Relaxed structures: Ta2NbAsP2

In Ta2NbAsP2, every P atom was replaced by B, N or Sb. Each began in the structure of Ta2NbAsP2, and the atoms and the lattice relaxed within its symmetry.

Ta2NbAsP2 (Amm2), relaxed in LDA (VASP):
{"group": "Amm2", "cell": {"a": 3.348, "b": 9.935, "c": 5.731}, "sites": [["As", "2b", 0.5, 0, 0.0012], ["Nb", "2a", 0, 0, 0.6564], ["P", "4e", 0.5, 0.1673, 0.4993], ["Ta", "4d", 0, 0.1721, 0.1719]]}

Ta2NbAsP2 (Amm2), relaxed in r2SCAN+D3(BJ) (our DFT code):
{"group": "Amm2", "cell": {"a": 3.348, "b": 10.014, "c": 5.776}, "sites": [["As", "2b", 0.5, 0, 0.0008], ["Nb", "2a", 0, 0, 0.6563], ["P", "4e", 0.5, 0.1672, 0.4995], ["Ta", "4d", 0, 0.1721, 0.172]]}

Ta2NbAsP2 (Amm2), relaxed in HSE12s (our DFT code):
{"group": "Amm2", "cell": {"a": 3.345, "b": 10.01, "c": 5.777}, "sites": [["As", "2b", 0.5, 0, 0.9998], ["Nb", "2a", 0, 0, 0.6564], ["P", "4e", 0.5, 0.1667, 0.4999], ["Ta", "4d", 0, 0.172, 0.172]]}

Ta2NbAsB2 (Amm2), relaxed in PBEsol (our DFT code):
{"group": "Amm2", "cell": {"a": 3.175, "b": 9.767, "c": 5.442}, "sites": [["As", "2b", 0.5, 0, 0.0315], ["B", "4e", 0.5, 0.1559, 0.4861], ["Nb", "2a", 0, 0, 0.6556], ["Ta", "4d", 0, 0.2005, 0.1703]]}

Ta2NbAsB2 (Amm2), relaxed in LDA (VASP):
{"group": "Amm2", "cell": {"a": 3.164, "b": 9.726, "c": 5.424}, "sites": [["As", "2b", 0.5, 0, 0.0326], ["B", "4e", 0.5, 0.1565, 0.4855], ["Nb", "2a", 0, 0, 0.6555], ["Ta", "4d", 0, 0.2006, 0.1705]]}

Ta2NbAsB2 (Amm2), relaxed in r2SCAN+D3(BJ) (our DFT code):
{"group": "Amm2", "cell": {"a": 3.174, "b": 9.773, "c": 5.494}, "sites": [["As", "2b", 0.5, 0, 0.0321], ["B", "4e", 0.5, 0.1569, 0.485], ["Nb", "2a", 0, 0, 0.6612], ["Ta", "4d", 0, 0.2022, 0.1684]]}

Ta2NbAsB2 (Amm2), relaxed in TM (VASP):
{"group": "Amm2", "cell": {"a": 3.183, "b": 9.82, "c": 5.427}, "sites": [["As", "2b", 0.5, 0, 0.0323], ["B", "4e", 0.5, 0.1564, 0.4875], ["Nb", "2a", 0, 0, 0.6536], ["Ta", "4d", 0, 0.1998, 0.1696]]}

Ta2NbAsB2 (Amm2), relaxed in HSE06 (our DFT code) (doubtful: this method may have relaxed the cell to another structure than the given one):
{"group": "Amm2", "cell": {"a": 3.281, "b": 9.635, "c": 5.335}, "sites": [["As", "2b", 0.5, 0, 0.0654], ["B", "4e", 0.5, 0.1407, 0.4662], ["Nb", "2a", 0, 0, 0.6691], ["Ta", "4d", 0, 0.2085, 0.1666]]}

Ta2NbAsB2 (Amm2), relaxed in HSE12s (our DFT code) (doubtful: this method may have relaxed the cell to another structure than the given one):
{"group": "Amm2", "cell": {"a": 3.282, "b": 9.657, "c": 5.306}, "sites": [["As", "2b", 0.5, 0, 0.0716], ["B", "4e", 0.5, 0.1401, 0.4647], ["Nb", "2a", 0, 0, 0.6694], ["Ta", "4d", 0, 0.2093, 0.1648]]}

Ta2NbAsN2 (Amm2), relaxed in PBEsol (our DFT code):
{"group": "Amm2", "cell": {"a": 2.981, "b": 9.406, "c": 5.424}, "sites": [["As", "2b", 0.5, 0, 0.0019], ["N", "4e", 0.5, 0.1695, 0.498], ["Nb", "2a", 0, 0, 0.6234], ["Ta", "4d", 0, 0.1905, 0.1894]]}

Ta2NbAsN2 (Amm2), relaxed in LDA (VASP):
{"group": "Amm2", "cell": {"a": 2.972, "b": 9.396, "c": 5.404}, "sites": [["As", "2b", 0.5, 0, 0.0036], ["N", "4e", 0.5, 0.1707, 0.4971], ["Nb", "2a", 0, 0, 0.6233], ["Ta", "4d", 0, 0.1909, 0.1894]]}

Ta2NbAsN2 (Amm2), relaxed in r2SCAN+D3(BJ) (our DFT code):
{"group": "Amm2", "cell": {"a": 2.991, "b": 9.419, "c": 5.429}, "sites": [["As", "2b", 0.5, 0, 0.0027], ["N", "4e", 0.5, 0.1701, 0.4975], ["Nb", "2a", 0, 0, 0.6258], ["Ta", "4d", 0, 0.1896, 0.1883]]}

Ta2NbAsN2 (Amm2), relaxed in TM (VASP):
{"group": "Amm2", "cell": {"a": 3.0, "b": 9.43, "c": 5.439}, "sites": [["As", "2b", 0.5, 0, 0.002], ["N", "4e", 0.5, 0.1695, 0.4979], ["Nb", "2a", 0, 0, 0.6249], ["Ta", "4d", 0, 0.1898, 0.1886]]}

Ta2NbAsN2 (Amm2), relaxed in HSE06 (our DFT code):
{"group": "Amm2", "cell": {"a": 2.989, "b": 9.406, "c": 5.436}, "sites": [["As", "2b", 0.5, 0, 0.9983], ["N", "4e", 0.5, 0.1696, 0.5023], ["Nb", "2a", 0, 0, 0.3742], ["Ta", "4d", 0, 0.1896, 0.8115]]}

Ta2NbAsN2 (Amm2), relaxed in HSE12s (our DFT code):
{"group": "Amm2", "cell": {"a": 2.981, "b": 9.391, "c": 5.429}, "sites": [["As", "2b", 0.5, 0, 0.9983], ["N", "4e", 0.5, 0.1696, 0.5024], ["Nb", "2a", 0, 0, 0.3741], ["Ta", "4d", 0, 0.1897, 0.8115]]}

Ta2NbAsSb2 (Amm2), relaxed in PBEsol (our DFT code):
{"group": "Amm2", "cell": {"a": 3.635, "b": 10.532, "c": 6.088}, "sites": [["As", "2b", 0.5, 0, 0], ["Nb", "2a", 0, 0, 0.3115], ["Sb", "4e", 0.5, 0.1667, 0.4998], ["Ta", "4d", 0, 0.1551, 0.8444]]}

Ta2NbAsSb2 (Amm2), relaxed in LDA (VASP):
{"group": "Amm2", "cell": {"a": 3.619, "b": 10.492, "c": 6.067}, "sites": [["As", "2b", 0.5, 0, 0.9994], ["Nb", "2a", 0, 0, 0.3118], ["Sb", "4e", 0.5, 0.167, 0.5001], ["Ta", "4d", 0, 0.1551, 0.8443]]}

Ta2NbAsSb2 (Amm2), relaxed in r2SCAN+D3(BJ) (our DFT code):
{"group": "Amm2", "cell": {"a": 3.619, "b": 10.6, "c": 6.13}, "sites": [["As", "2b", 0.5, 0, 0.9996], ["Nb", "2a", 0, 0, 0.3111], ["Sb", "4e", 0.5, 0.167, 0.5001], ["Ta", "4d", 0, 0.1548, 0.8446]]}

Ta2NbAsSb2 (Amm2), relaxed in TM (VASP):
{"group": "Amm2", "cell": {"a": 3.663, "b": 10.485, "c": 6.061}, "sites": [["As", "2b", 0.5, 0, 0.9999], ["Nb", "2a", 0, 0, 0.3123], ["Sb", "4e", 0.5, 0.1667, 0.4999], ["Ta", "4d", 0, 0.1555, 0.844]]}

Ta2NbAsSb2 (Amm2), relaxed in HSE06 (our DFT code):
{"group": "Amm2", "cell": {"a": 3.615, "b": 10.618, "c": 6.134}, "sites": [["As", "2b", 0.5, 0, 0.0002], ["Nb", "2a", 0, 0, 0.3112], ["Sb", "4e", 0.5, 0.1665, 0.4996], ["Ta", "4d", 0, 0.1549, 0.8447]]}

Ta2NbAsSb2 (Amm2), relaxed in HSE12s (our DFT code):
{"group": "Amm2", "cell": {"a": 3.613, "b": 10.607, "c": 6.127}, "sites": [["As", "2b", 0.5, 0, 0.0003], ["Nb", "2a", 0, 0, 0.3109], ["Sb", "4e", 0.5, 0.1665, 0.4996], ["Ta", "4d", 0, 0.1548, 0.8448]]}

Ta2NbAsB2 (Amm2), held on the lattice of Ta2NbAsP2, relaxed in r2SCAN (our DFT code):
{"group": "Amm2", "cell": {"a": 3.357, "b": 10.077, "c": 5.813}, "sites": [["As", "2b", 0.5, 0, 0.0228], ["B", "4e", 0.5, 0.1638, 0.4873], ["Nb", "2a", 0, 0, 0.6709], ["Ta", "4d", 0, 0.2058, 0.1658]]}

Ta2NbAsB2 (Amm2), held on the lattice of Ta2NbAsP2, relaxed in PBEsol (our DFT code):
{"group": "Amm2", "cell": {"a": 3.357, "b": 9.963, "c": 5.748}, "sites": [["As", "2b", 0.5, 0, 0.0226], ["B", "4e", 0.5, 0.1607, 0.4855], ["Nb", "2a", 0, 0, 0.6643], ["Ta", "4d", 0, 0.2033, 0.1711]]}

Ta2NbAsB2 (Amm2), held on the lattice of Ta2NbAsP2, relaxed in LDA (VASP):
{"group": "Amm2", "cell": {"a": 3.347, "b": 9.935, "c": 5.731}, "sites": [["As", "2b", 0.5, 0, 0.0237], ["B", "4e", 0.5, 0.1614, 0.4854], ["Nb", "2a", 0, 0, 0.6641], ["Ta", "4d", 0, 0.2034, 0.1707]]}

Ta2NbAsB2 (Amm2), held on the lattice of Ta2NbAsP2, relaxed in r2SCAN+D3(BJ) (our DFT code):
{"group": "Amm2", "cell": {"a": 3.348, "b": 10.014, "c": 5.776}, "sites": [["As", "2b", 0.5, 0, 0.0242], ["B", "4e", 0.5, 0.1628, 0.4856], ["Nb", "2a", 0, 0, 0.6706], ["Ta", "4d", 0, 0.2055, 0.167]]}

Ta2NbAsB2 (Amm2), held on the lattice of Ta2NbAsP2, relaxed in TM (VASP):
{"group": "Amm2", "cell": {"a": 3.371, "b": 9.963, "c": 5.748}, "sites": [["As", "2b", 0.5, 0, 0.0236], ["B", "4e", 0.5, 0.1605, 0.4841], ["Nb", "2a", 0, 0, 0.6643], ["Ta", "4d", 0, 0.2026, 0.172]]}

Ta2NbAsB2 (Amm2), held on the lattice of Ta2NbAsP2, relaxed in HSE06 (our DFT code):
{"group": "Amm2", "cell": {"a": 3.349, "b": 10.021, "c": 5.783}, "sites": [["As", "2b", 0.5, 0, 0.0236], ["B", "4e", 0.5, 0.1625, 0.4827], ["Nb", "2a", 0, 0, 0.6726], ["Ta", "4d", 0, 0.2062, 0.1692]]}

Ta2NbAsB2 (Amm2), held on the lattice of Ta2NbAsP2, relaxed in HSE12s (our DFT code):
{"group": "Amm2", "cell": {"a": 3.345, "b": 10.01, "c": 5.777}, "sites": [["As", "2b", 0.5, 0, 0.0246], ["B", "4e", 0.5, 0.1621, 0.4828], ["Nb", "2a", 0, 0, 0.6731], ["Ta", "4d", 0, 0.2065, 0.1684]]}
